SrZrSO2 (P4/mbm)

This crystal was derived from SrZrO3 (Pnma) by relaxing it anew from a structure of space group P4/mbm, then replacing 33.3% of the O by S in an ordered pattern.

Method
r2SCAN: meta-GGA DFT (VASP), gave the structure
HSE06@PBE: hybrid DFT (GPAW), at the r2SCAN geometry
PBEsol: plane-wave DFT (Quantum ESPRESSO), relaxed for itself
MACE-MPA-0: machine-learned potential, relaxed for itself

Computing times, on virtual CPUs of a shared Intel Xeon server
Method | k-points | One run
r2SCAN (VASP) | 4×4×6 | not given
r2SCAN (GPAW) | 4×4×6 | 5.8 min on 4 CPUs
PBEsol (Quantum ESPRESSO) | 4×4×6 | not given
HSE06@PBE (GPAW) | 2×2×3 | 1.7 min on 2 CPUs
MACE-MPA-0 | n/a | under 1 s on 1 CPU
One run is the wall time to compute the 10-atom cell from scratch, at fixed geometry with those k-points, plus any analysis of its bands, orbitals and charges, which differs between methods.

A machine-learned potential finds that this structure, once disturbed, distorts and gains at least 98 meV per atom. The formation energy's elemental references include the S8 molecule.

Properties
Property | Method and value
Band gap (eV) | r2SCAN gives 2.62, HSE06@PBE gives 3.82, PBEsol gives 2.16
Formation energy (eV/atom) | r2SCAN gives −3.003, PBEsol gives −2.770, MACE-MPA-0 gives −2.755
Volume per atom (Å³) | r2SCAN gives 17.40, PBEsol gives 16.96, MACE-MPA-0 gives 17.29
Bulk modulus (GPa) | MACE-MPA-0 gives 75
Harmonic-mean electron mass (m_e) | r2SCAN gives 0.458

In r2SCAN the gap is indirect; the valence edge is mainly O p; the conduction edge is mainly Zr d.

Stability
At 0 K, MACE-MPA-0 finds it unstable, with imaginary vibration at the zone centre (down to 141i cm⁻¹).

Structure
{"space_group": "P4/mbm (No. 127)", "abc_angstrom": [5.821, 5.821, 5.134], "angles": [90, 90, 90], "sites": [["S", "2a", 0, 0, 0], ["O", "4h", 0.2024, 0.2976, 0.5], ["Sr", "2d", 0, 0.5, 0], ["Zr", "2b", 0, 0, 0.5]]}

Sr has 4 S at 2.91 Å; Zr has 4 O at 2.10 and 2 S at 2.57 Å.